Relaxed structures: Fe4Pt5Pd

The amount of Ni in Fe4Pt5Pd was varied, by putting it in place of one Fe atom (site 2 of 2) in cells of 20 and 10 atoms. In each cell the atoms and the lattice relaxed.

Fe4Pt5Pd (P4/mmm), spin-polarized, relaxed in PBEsol (VASP):
{"group": "P4/mmm", "cell": {"a": 2.695, "c": 18.834}, "sites": [["Fe", "2g", 0, 0, 0.2049], ["Fe", "2g", 0, 0, 0.4017], ["Pd", "1a", 0, 0, 0], ["Pt", "1d", 0.5, 0.5, 0.5], ["Pt", "2h", 0.5, 0.5, 0.1092], ["Pt", "2h", 0.5, 0.5, 0.3035]]}

Ni substituting for Fe (site 2 of 2) in Fe4Pt5Pd (P4/mmm), 12.5% Ni, spin-polarized, relaxed in r2SCAN (VASP):
20
Lattice="-2.7374 2.7374 0 -2.7374 -2.7374 0 2.7374 0 18.7995" pbc="T T T"
Pd -2.737 0 0.008
Pd 0 0 0.01
Pt -1.369 -1.369 2.073
Pt -1.369 1.369 2.073
Fe -2.737 0 3.867
Fe 0 0 3.871
Pt -1.369 -1.369 5.749
Pt -1.369 1.369 5.749
Ni 0 0 7.549
Fe -2.737 0 7.552
Pt -1.369 -1.369 9.36
Pt -1.369 1.369 9.36
Fe -2.737 0 11.229
Fe 0 0 11.217
Pt -1.369 -1.369 13.076
Pt -1.369 1.369 13.076
Fe -2.737 0 14.945
Fe 0 0 14.944
Pt -1.369 -1.369 16.744
Pt -1.369 1.369 16.744

Ni substituting for Fe (site 2 of 2) in Fe4Pt5Pd (P4/mmm), 12.5% Ni, spin-polarized, relaxed in PBEsol (VASP):
20
Lattice="-2.7006 2.7006 0 -2.7006 -2.7006 0 2.7006 0 18.696" pbc="T T T"
Pd -2.701 0 0.007
Pd 0 0 0.01
Pt -1.35 -1.35 2.056
Pt -1.35 1.35 2.056
Fe -2.701 0 3.834
Fe 0 0 3.849
Pt -1.35 -1.35 5.692
Pt -1.35 1.35 5.692
Fe -2.701 0 7.506
Ni 0 0 7.506
Pt -1.35 -1.35 9.324
Pt -1.35 1.35 9.324
Fe -2.701 0 11.179
Fe 0 0 11.162
Pt -1.35 -1.35 13.011
Pt -1.35 1.35 13.011
Fe -2.701 0 14.867
Fe 0 0 14.865
Pt -1.35 -1.35 16.656
Pt -1.35 1.35 16.656

Ni substituting for Fe (site 2 of 2) in Fe4Pt5Pd (P4/mmm), 25% Ni, spin-polarized, relaxed in r2SCAN (VASP):
10
Lattice="2.7286 0 0 0 2.7286 0 0 0 18.8306" pbc="T T T"
Pd 0 0 0.018
Pt 1.364 1.364 2.097
Fe 0 0 3.909
Pt 1.364 1.364 5.764
Ni 0 0 7.563
Pt 1.364 1.364 9.371
Fe 0 0 11.216
Pt 1.364 1.364 13.078
Fe 0 0 14.953
Pt 1.364 1.364 16.769

Ni substituting for Fe (site 2 of 2) in Fe4Pt5Pd (P4/mmm), 25% Ni, spin-polarized, relaxed in PBEsol (VASP):
10
Lattice="2.6917 0 0 0 2.6917 0 0 0 18.7173" pbc="T T T"
Pd 0 0 0.016
Pt 1.346 1.346 2.076
Fe 0 0 3.879
Pt 1.346 1.346 5.707
Ni 0 0 7.517
Pt 1.346 1.346 9.331
Fe 0 0 11.156
Pt 1.346 1.346 13.008
Fe 0 0 14.865
Pt 1.346 1.346 16.673
